Cs2InCl5 (I4mm)

The starting structure is a calculated one from the Alexandria database (agm003472063).

We optimised the atoms and lattice with plane-wave r2SCAN in VASP, keeping the symmetry. For comparison we relaxed it with the hybrid HSE06 (VASP), PBEsol (VASP) and the machine-learned potential PET-OMat-S+D3(BJ).

Computing times, on virtual CPUs of a shared Intel Xeon server
Method | k-points | One run
r2SCAN (VASP) | 5×5×5 | 4.2 min on 1 CPU
PBEsol (VASP) | 5×5×5 | 1.9 min on 1 CPU
TPSS (VASP) | 5×5×5 | 5.5 min on 1 CPU
HSE06 (VASP) | 2×2×2 | 5.5 min on 1 CPU
PBE0 (VASP) | 2×2×2 | 1.7 min on 4 CPUs
PET-OMat-S+D3(BJ) | n/a | under 1 s on 1 CPU
One run is the wall time to compute the 8-atom cell from scratch, at fixed geometry with those k-points, plus any analysis of its bands, orbitals and charges, which differs between methods. Semilocal runs correct the energies, forces and stresses of HSE06 (VASP) and PBE0 (VASP) for a coarse k-mesh, and a single run's time leaves them out.

The HSE06 k-mesh is coarse, which can put its gap about 0.1 eV off.

Property | r2SCAN | HSE06 | PBEsol | PET-OMat-S+D3(BJ)
Band gap (eV) | 4.11 | 5.04 | 3.54 | n/a
Formation energy (eV/atom) | −1.875 | −1.718 | −1.651 | −1.885
Volume per atom (Å³) | 36.41 | 38.00 | 35.14 | 36.19
Mean static permittivity | n/a | n/a | 7.0 | n/a
Bulk modulus (GPa) | 11 | 9 | 11 | 11
Harmonic-mean electron mass (m_e) | 0.667 | n/a | 0.608 | n/a
Long-wavelength refractive index | n/a | n/a | 1.64 | n/a
Shear modulus (GPa) | 5 | 3 | 4 | 4
Debye temperature from elasticity (K) | 124 | 106 | 117 | 119

In r2SCAN the valence edge is mainly Cl p; the conduction edge is mainly In s and Cl p.

At 0 K, PBEsol finds no imaginary vibration at the zone centre.

The crystal is tetragonal, I4mm (No. 107), with a = 7.717 Å, c = 9.783 Å. Its sites are Cl 2a (0, 0, 0.034), 8c (0.277, 0.277, 0.239); In 2a (0, 0, 0.790); Cs 4b (0, 1/2, 0.497). In has 5 Cl at 2.39 to 2.49 Å.